Relaxed structures: Li2TaNbO6

In Li2TaNbO6, one Nb atom in 4 was replaced by Sn, Hf or W. All runs used one cell of 40 atoms, in which the atoms and the lattice relaxed.

Hf substituting for Nb in Li2TaNbO6 (R3), 1 in 4, spin-polarized, relaxed in PBEsol (VASP):
{"group": "R3", "cell": {"a": 10.447, "c": 14.173}, "sites": [["Hf", "3a", 0, 0, 0.1479], ["Li", "3a", 0, 0, 0.3579], ["Li", "3a", 0, 0, 0.639], ["Li", "9b", 0.0052, 0.5039, 0.6415], ["Li", "9b", 0.1615, 0.3353, 0.6896], ["Nb", "9b", 0.0003, 0.5029, 0.1464], ["O", "9b", 0.009, 0.8192, 0.5774], ["O", "9b", 0.0105, 0.3192, 0.579], ["O", "9b", 0.0161, 0.8541, 0.2463], ["O", "9b", 0.0224, 0.6756, 0.089], ["O", "9b", 0.0269, 0.1863, 0.0881], ["O", "9b", 0.1542, 0.4826, 0.0906], ["O", "9b", 0.1589, 0.0163, 0.7559], ["O", "9b", 0.1745, 0.1518, 0.9116], ["Ta", "3a", 0, 0, 0.8521], ["Ta", "9b", 0.0008, 0.4976, 0.8523]]}
